Relaxed structures: Rb2MnF6

In Rb2MnF6, every Rb atom was replaced by Na, K or Cs. Each began in the structure of Rb2MnF6, and the atoms and the lattice relaxed within its symmetry.

Rb2MnF6 (Fm-3m), spin-polarized, relaxed in PBEsol (VASP):
{"group": "Fm-3m", "cell": {"a": 8.453}, "sites": [["F", "24e", 0, 0, 0.2148], ["Mn", "4a", 0, 0, 0], ["Rb", "8c", 0.25, 0.25, 0.25]]}

K2MnF6 (Fm-3m), spin-polarized, relaxed in PBEsol (VASP):
{"group": "Fm-3m", "cell": {"a": 8.139}, "sites": [["F", "24e", 0, 0, 0.2228], ["K", "8c", 0.25, 0.25, 0.25], ["Mn", "4a", 0, 0, 0]]}

Cs2MnF6 (Fm-3m), spin-polarized, relaxed in PBEsol (VASP):
{"group": "Fm-3m", "cell": {"a": 8.867}, "sites": [["Cs", "8c", 0.25, 0.25, 0.25], ["F", "24e", 0, 0, 0.2051], ["Mn", "4a", 0, 0, 0]]}

Cs2MnF6 (Fm-3m), held on the lattice of Rb2MnF6, spin-polarized, relaxed in PBEsol (VASP):
{"group": "Fm-3m", "cell": {"a": 8.453}, "sites": [["Cs", "8c", 0.25, 0.25, 0.25], ["F", "24e", 0, 0, 0.2145], ["Mn", "4a", 0, 0, 0]]}
